Relaxed structures: Y8P4Se3

One point defect at a time was put into Y8P4Se3: P vacancy (site 2 of 3); P vacancy (site 3 of 3); Y vacancy (next to 3 P and 2 Se). The perfect cell has 30 atoms. Its lattice was held, and the atoms relaxed.

Y8P4Se3 (C2/m), relaxed in r2SCAN (VASP):
{"group": "C2/m", "cell": {"a": 11.345, "b": 11.369, "c": 8.027, "beta": 134.86}, "sites": [["P", "2a", 0, 0, 0], ["P", "2c", 0, 0, 0.5], ["P", "4e", 0.25, 0.25, 0], ["Se", "2d", 0, 0.5, 0.5], ["Se", "4f", 0.25, 0.25, 0.5], ["Y", "4g", 0, 0.2443, 0], ["Y", "4h", 0, 0.2425, 0.5], ["Y", "4i", 0.2361, 0, 0.4846], ["Y", "4i", 0.2418, 0, 0.9894]]}

Y8P4Se3 (C2/m), relaxed in PBEsol (Quantum ESPRESSO):
{"group": "C2/m", "cell": {"a": 11.204, "b": 11.225, "c": 7.926, "beta": 134.87}, "sites": [["P", "2a", 0, 0, 0], ["P", "2c", 0, 0, 0.5], ["P", "4e", 0.25, 0.25, 0], ["Se", "2d", 0, 0.5, 0.5], ["Se", "4f", 0.25, 0.25, 0.5], ["Y", "4g", 0, 0.2446, 0], ["Y", "4h", 0, 0.2434, 0.5], ["Y", "4i", 0.2371, 0, 0.4857], ["Y", "4i", 0.2423, 0, 0.9903]]}

A neutral P vacancy (site 2 of 3) in Y8P4Se3 (C2/m), 30-atom cell, relaxed in r2SCAN (VASP):
{"group": "C2/m", "cell": {"a": 11.38, "b": 11.369, "c": 11.345, "beta": 90.1}, "sites": [["P", "2d", 0, 0.5, 0.5], ["P", "4e", 0.25, 0.25, 0], ["P", "4f", 0.25, 0.25, 0.5], ["P", "4i", 0.2492, 0, 0.2492], ["Se", "2b", 0, 0.5, 0], ["Se", "2c", 0, 0, 0.5], ["Se", "8j", 0.0003, 0.2493, 0.7505], ["Y", "4g", 0, 0.2463, 0], ["Y", "4h", 0, 0.2578, 0.5], ["Y", "4i", 0.0068, 0, 0.2461], ["Y", "4i", 0.0086, 0.5, 0.744], ["Y", "4i", 0.2446, 0.5, 0.5041], ["Y", "4i", 0.2478, 0, 0.0017], ["Y", "8j", 0.2498, 0.2446, 0.2486]]}

A neutral P vacancy (site 2 of 3) in Y8P4Se3 (C2/m), 30-atom cell, relaxed in PBEsol (Quantum ESPRESSO):
{"group": "C2/m", "cell": {"a": 11.235, "b": 11.225, "c": 11.204, "beta": 90.1}, "sites": [["P", "2d", 0, 0.5, 0.5], ["P", "4e", 0.25, 0.25, 0], ["P", "4f", 0.25, 0.25, 0.5], ["P", "4i", 0.2493, 0, 0.2494], ["Se", "2b", 0, 0.5, 0], ["Se", "2c", 0, 0, 0.5], ["Se", "8j", 0.0005, 0.2491, 0.7505], ["Y", "4g", 0, 0.2483, 0], ["Y", "4h", 0, 0.2571, 0.5], ["Y", "4i", 0.0067, 0, 0.2468], ["Y", "4i", 0.0078, 0.5, 0.7443], ["Y", "4i", 0.245, 0.5, 0.5035], ["Y", "4i", 0.2476, 0, 0.0021], ["Y", "8j", 0.2497, 0.2446, 0.2491]]}

A neutral P vacancy (site 3 of 3) in Y8P4Se3 (C2/m), 30-atom cell, relaxed in r2SCAN (VASP):
29
Lattice="0.0132 -5.6846 5.6902 0.0132 5.6846 5.6902 -11.3454 0 0.0058" pbc="T T T"
Y -2.792 -0.007 0.061
Y -2.828 -2.759 2.831
Se -8.502 0 2.849
P -2.83 0 2.847
Y -0.055 0.006 2.761
Se -11.33 -2.833 2.865
Se -5.673 -2.849 2.862
Y -5.605 -0.006 2.932
Y -2.832 2.759 2.862
Y -8.503 2.923 2.943
Y -2.868 0.007 5.632
P -11.322 -5.67 5.699
Y -0.056 -2.892 5.69
Y -5.591 -2.792 5.693
P -2.823 -2.842 5.692
P -5.669 -0.014 5.69
P -8.496 2.842 5.694
Y -5.649 2.767 5.692
P -2.823 2.842 5.692
Y 0.003 2.917 5.691
Y -8.476 0.056 5.752
Y -8.488 2.762 8.446
Se -5.662 -2.852 8.524
Se -11.318 -2.835 8.527
P -8.489 0 8.54
Y -5.742 -0.005 8.45
Se -2.816 0 8.537
Y -11.236 0.005 8.629
Y -8.503 -0.056 11.328

A neutral P vacancy (site 3 of 3) in Y8P4Se3 (C2/m), 30-atom cell, relaxed in PBEsol (Quantum ESPRESSO):
29
Lattice="0.0131 -5.6125 5.6174 0.0131 5.6125 5.6174 -11.2041 0 0.0057" pbc="T T T"
Y -2.762 -0.006 0.055
Y -0.051 0.006 2.727
Se -11.188 -2.797 2.828
Se -5.604 -2.814 2.826
Y -2.793 -2.732 2.794
Se -8.397 0 2.813
P -2.795 0 2.81
Y -2.796 2.732 2.826
Y -5.538 -0.006 2.893
Y -8.398 2.877 2.907
P -11.185 -5.601 5.625
Y -0.053 -2.856 5.616
Y -5.522 -2.757 5.621
P -2.788 -2.806 5.619
P -5.596 -0.011 5.618
Y -2.827 0.006 5.565
Y -5.577 2.739 5.62
P -8.39 2.806 5.622
P -2.788 2.806 5.619
Y 0.001 2.873 5.618
Y -8.366 0.05 5.674
Y -5.661 -0.006 8.345
Y -8.383 2.735 8.336
Se -11.177 -2.798 8.417
Se -5.592 -2.815 8.415
P -8.384 0 8.43
Se -2.781 0 8.427
Y -11.106 0.006 8.515
Y -8.401 -0.05 11.187

A neutral Y vacancy (next to 3 P and 2 Se) in Y8P4Se3 (C2/m), 30-atom cell, relaxed in r2SCAN (VASP):
29
Lattice="0.0132 -5.6846 5.6902 0.0132 5.6846 5.6902 -11.3454 0 0.0058" pbc="T T T"
Y -2.796 -0.028 0.058
Y -2.851 -2.766 2.813
Se -8.496 0.004 2.845
P -2.838 0.005 2.847
Y -0.062 0.001 2.765
Se 0.008 -2.843 2.851
Y -2.853 2.773 2.882
Se -5.667 2.869 2.911
Y -5.603 0.021 2.959
Y -2.89 0.026 5.641
P 0.013 -5.672 5.69
Y 0.013 -2.893 5.69
P -8.507 -2.841 5.694
Y -5.659 -2.843 5.693
P -2.812 -2.841 5.692
P -5.659 -0.083 5.693
Y -8.429 0.026 5.745
P -8.555 2.844 5.693
P -2.764 2.844 5.694
Y 0.013 2.895 5.69
Y -5.716 0.021 8.427
Se 0.019 -2.843 8.529
P -8.481 0.005 8.539
Se -2.823 0.004 8.541
Y -8.466 2.773 8.504
Se -5.652 2.869 8.475
Y -8.468 -2.766 8.574
Y -11.256 0.001 8.621
Y -8.523 -0.028 11.328

A neutral Y vacancy (next to 3 P and 2 Se) in Y8P4Se3 (C2/m), 30-atom cell, relaxed in PBEsol (Quantum ESPRESSO):
29
Lattice="0.0131 -5.6125 5.6174 0.0131 5.6125 5.6174 -11.2041 0 0.0057" pbc="T T T"
Y -2.75 -0.029 0.054
Y -0.056 -0.004 2.736
Se 0.007 -2.812 2.813
Y -2.813 -2.738 2.785
Se -8.39 0.003 2.809
P -2.802 0.004 2.811
Y -2.813 2.744 2.836
Se 0.006 2.8 2.804
Y -5.535 0.023 2.919
Se -5.596 2.835 2.897
P 0.013 -5.607 5.617
Y 0.013 -2.861 5.617
P -8.394 -2.809 5.622
Y -5.589 -2.782 5.62
P -2.784 -2.809 5.619
P -5.589 -0.052 5.62
Y -2.841 0.024 5.572
P -8.428 2.81 5.62
P -2.75 2.81 5.62
Y 0.013 2.846 5.617
Y -8.337 0.024 5.669
Y -5.643 0.023 8.321
Se -5.582 2.835 8.344
P -8.376 0.004 8.429
Se -2.788 0.003 8.431
Y -8.365 2.744 8.405
Y -8.365 -2.738 8.455
Y -11.122 -0.004 8.505
Y -8.428 -0.029 11.186
